Relaxed structures: Pb4GeS5

Biaxial strain was applied to Pb4GeS5 in the (001) plane. Positive strain is tensile. Indices refer to the conventional cell of the ordered crystal (I4). The atoms and the rest of the lattice relaxed, so that the only stress is the imposed one.

Pb4GeS5 (I4), relaxed in r2SCAN+rVV10 (VASP):
{"group": "I4", "cell": {"a": 9.231, "c": 5.902}, "sites": [["Ge", "2a", 0, 0, 0.4758], ["Pb", "8c", 0.1001, 0.3011, 0], ["S", "2a", 0, 0, 0.0716], ["S", "8c", 0.0968, 0.2885, 0.5063]]}

Pb4GeS5 (I4), -0.8% biaxial strain in the (001) plane, relaxed in r2SCAN (VASP):
{"group": "I4", "cell": {"a": 9.218, "c": 5.965}, "sites": [["Ge", "2a", 0, 0, 0.4751], ["Pb", "8c", 0.1007, 0.301, 0.9971], ["S", "2a", 0, 0, 0.0778], ["S", "8c", 0.0965, 0.2883, 0.5078]]}

Pb4GeS5 (I4), -0.8% biaxial strain in the (001) plane, relaxed in PBEsol (VASP):
{"group": "I4", "cell": {"a": 9.099, "c": 5.874}, "sites": [["Ge", "2a", 0, 0, 0.4782], ["Pb", "8c", 0.0983, 0.3009, 0.9991], ["S", "2a", 0, 0, 0.0644], ["S", "8c", 0.0968, 0.2852, 0.5084]]}

Pb4GeS5 (I4), -1.6% biaxial strain in the (001) plane, relaxed in r2SCAN (VASP):
{"group": "I4", "cell": {"a": 9.144, "c": 5.983}, "sites": [["Ge", "2a", 0, 0, 0.4781], ["Pb", "8c", 0.0998, 0.3009, 0.9951], ["S", "2a", 0, 0, 0.0815], ["S", "8c", 0.0963, 0.288, 0.5081]]}

Pb4GeS5 (I4), -1.6% biaxial strain in the (001) plane, relaxed in PBEsol (VASP):
{"group": "I4", "cell": {"a": 9.026, "c": 5.889}, "sites": [["Ge", "2a", 0, 0, 0.48], ["Pb", "8c", 0.0975, 0.301, 0.9977], ["S", "2a", 0, 0, 0.0671], ["S", "8c", 0.0968, 0.2849, 0.5087]]}

Pb4GeS5 (I4), -2.4% biaxial strain in the (001) plane, relaxed in r2SCAN (VASP):
{"group": "I4", "cell": {"a": 9.069, "c": 6.009}, "sites": [["Ge", "2a", 0, 0, 0.4809], ["Pb", "8c", 0.0989, 0.3007, 0.9922], ["S", "2a", 0, 0, 0.0863], ["S", "8c", 0.096, 0.2879, 0.5092]]}

Pb4GeS5 (I4), -2.4% biaxial strain in the (001) plane, relaxed in PBEsol (VASP):
{"group": "I4", "cell": {"a": 8.953, "c": 5.907}, "sites": [["Ge", "2a", 0, 0, 0.4823], ["Pb", "8c", 0.0968, 0.3009, 0.9956], ["S", "2a", 0, 0, 0.0715], ["S", "8c", 0.0967, 0.2847, 0.5091]]}

Pb4GeS5 (I4), -2.4% biaxial strain in the (001) plane, relaxed in r2SCAN+rVV10 (VASP):
{"group": "I4", "cell": {"a": 9.01, "c": 5.945}, "sites": [["Ge", "2a", 0, 0, 0.4836], ["Pb", "8c", 0.0978, 0.3006, 0.9954], ["S", "2a", 0, 0, 0.0815], ["S", "8c", 0.0964, 0.2873, 0.5064]]}

Pb4GeS5 (I4), -2.4% biaxial strain in the (001) plane, other dimensions held, relaxed in r2SCAN (VASP):
{"group": "I4", "cell": {"a": 9.069, "c": 5.95}, "sites": [["Ge", "2a", 0, 0, 0.481], ["Pb", "8c", 0.0988, 0.3007, 0.9952], ["S", "2a", 0, 0, 0.0813], ["S", "8c", 0.0964, 0.2871, 0.5074]]}

Pb4GeS5 (I4), -2.4% biaxial strain in the (001) plane, other dimensions held, relaxed in PBEsol (VASP):
{"group": "I4", "cell": {"a": 8.953, "c": 5.862}, "sites": [["Ge", "2a", 0, 0, 0.4827], ["Pb", "8c", 0.0966, 0.3011, 0.9975], ["S", "2a", 0, 0, 0.0669], ["S", "8c", 0.097, 0.284, 0.5083]]}
